Trigonal Sc2SnSb from first principles

This crystal was derived from Sc2SnAs (R-3m) by replacing As by Sb.

How was it computed?
Our DFT code relaxed the cell in r2SCAN, with our DFT code's soft PAW datasets, plane waves to 500 eV, Gaussian smearing of 0.1 eV. A copy was also relaxed with the hybrid HSE06 (our DFT code), PBEsol (our DFT code) and the machine-learned potential SevenNet-0.

Computing times, on virtual CPUs of a shared AMD EPYC server
Method | k-points | One run
r2SCAN (our DFT code) | 11×11×11 | 51 s on 1 CPU
r2SCAN (VASP) | 11×11×11 | not given
PBEsol (our DFT code) | 11×11×11 | 39 s on 1 CPU
LAK (VASP) | 11×11×11 | not given
mBEEF (VASP) | 11×11×11 | not given
HSE06 (our DFT code) | 9×9×9 | 32 s on 8 CPUs
HISS (our DFT code) | 9×9×9 | 30 s on 8 CPUs
SevenNet-0 | n/a | under 1 s on 1 CPU
One run is the wall time to compute the 4-atom cell from scratch, at fixed geometry with those k-points, plus any analysis of its bands, orbitals and charges, which differs between methods.

HSE06 tends to make a metal's bands too wide and its moments too large, so a GGA is often nearer to measurement. The density of states is a broadened average over interpolated bands, and can be 20% or more from the value at the Fermi level itself.

Where are the atoms?
The crystal is trigonal (R-3m). Its primitive cell in JSON:
{"lattice_angstrom": [[-2.0045, 3.4719, 0.0], [2.0045, 3.4719, 0.0], [-2.0045, -1.1573, -7.3167]], "species": ["Sc", "Sc", "Sb", "Sn"], "fractional": [[0.2464, 0.5072, 0.2609], [0.7536, 0.4928, 0.7391], [0.5, 0.0, 0.5], [0.0, 0.0, 0.0]]}

What does the calculation predict?
Property | r2SCAN | HSE06 | PBEsol | SevenNet-0
Formation energy (eV/atom) | −0.804 | −0.797 | −0.730 | −0.762
Volume per atom (Å³) | 25.46 | 25.30 | 24.44 | 25.23
Bulk modulus (GPa) | n/a | 67 | 68 | 61
Density of states at E_F (states/eV per atom) | 0.42 | 0.35 | 0.40 | n/a
Shear modulus (GPa) | n/a | 24 | n/a | 13
Debye temperature from elasticity (K) | n/a | 239 | n/a | 177

It has no band gap in r2SCAN, and the states at the Fermi level are mainly Sc d and Sn p. It has none in HSE06 or HISS either.

What is known of its stability?
At 0 K, r2SCAN finds no imaginary vibration at the zone centre, though SevenNet-0 finds it unstable, with imaginary vibration in a supercell of 16 atoms (down to 45i cm⁻¹).